Relaxed structures: Zn2HfSnO6

The amount of Au in Zn2HfSnO6 was varied, by putting it in place of one Zn atom (site 2 of 2) in cells of 40 and 20 atoms. In each cell the atoms and the lattice relaxed.

Au substituting for Zn (site 2 of 2) in Zn2HfSnO6 (R3), 12.5% Au, spin-polarized, relaxed in PBEsol (VASP):
{"group": "R3", "cell": {"a": 10.618, "c": 14.188}, "sites": [["Au", "3a", 0, 0, 0.7797], ["Hf", "3a", 0, 0, 0.9988], ["Hf", "9b", 0.0028, 0.5044, 0.0017], ["O", "9b", 0.0049, 0.6778, 0.7427], ["O", "9b", 0.0079, 0.1562, 0.407], ["O", "9b", 0.0083, 0.8438, 0.9075], ["O", "9b", 0.0102, 0.3213, 0.2358], ["O", "9b", 0.0118, 0.8289, 0.2396], ["O", "9b", 0.0186, 0.206, 0.7325], ["O", "9b", 0.1709, 0.0157, 0.0725], ["O", "9b", 0.1759, 0.6852, 0.2412], ["Sn", "3a", 0, 0, 0.5016], ["Sn", "9b", 0.1668, 0.8273, 0.8327], ["Zn", "3a", 0, 0, 0.2828], ["Zn", "9b", 0.0001, 0.4952, 0.7845], ["Zn", "9b", 0.0035, 0.4964, 0.2776]]}

Au substituting for Zn (site 2 of 2) in Zn2HfSnO6 (R3), 25% Au, spin-polarized, relaxed in PBEsol (VASP):
20
Lattice="5.267 0.0049 0.0111 -2.6292 4.656 -0.0103 2.6548 1.5454 9.5767" pbc="T T T"
Hf 2.649 4.67 0.113
O 0.94 1.477 1.198
O 3.353 3.123 1.249
O 0.99 4.772 1.264
Zn -0.012 3.14 1.721
Sn 2.633 1.565 2.406
O 4.373 1.75 3.503
O 1.617 3.001 3.516
O -0.73 4.6 3.493
Zn 2.602 4.671 3.583
Hf 5.264 3.124 4.847
O 5.948 1.513 5.895
O 3.506 3.213 5.903
O 0.954 4.593 5.895
Zn 2.563 1.562 6.431
Sn 2.622 4.642 7.104
O 4.513 5.063 8.107
O 2.046 3.009 8.25
Au 4.943 3.105 8.374
O 1.848 5.821 8.567
